Relaxed structures: In

The outermost plane of In on both faces of a (0001) film of In was replaced by Cu, Ge or Ag. The film has 5 atoms in its cell. They relaxed, at the in-plane lattice that an earlier step gave it.

A (0001) film of In, about 14 Å thick, with Cu for the outermost In, relaxed in PBE (VASP):
5
Lattice="3.3834 0 0 -1.6917 2.9301 0 0 0 23.9929" pbc="T T F"
Cu 1.692 0.977 7.441
In 0 0 9.295
In 0 1.953 11.996
In 0 0 14.698
Cu 1.692 0.977 16.551

A (0001) film of In, about 14 Å thick, with Ge for the outermost In, relaxed in PBE (VASP) (doubtful):
5
Lattice="3.3834 0 0 -1.6917 2.9301 0 0 0 23.9929" pbc="T T F"
Ge 1.692 0.977 7.161
In 0 0 9.407
In 0 1.953 11.996
In 0 0 14.586
Ge 1.692 0.977 16.832

A (0001) film of In, about 14 Å thick, with Ag for the outermost In, relaxed in PBE (VASP) (doubtful):
5
Lattice="3.3834 0 0 -1.6917 2.9301 0 0 0 23.9929" pbc="T T F"
Ag 1.692 0.977 7.041
In 0 0 9.244
In 0 1.953 11.996
In 0 0 14.749
Ag 1.692 0.977 16.952
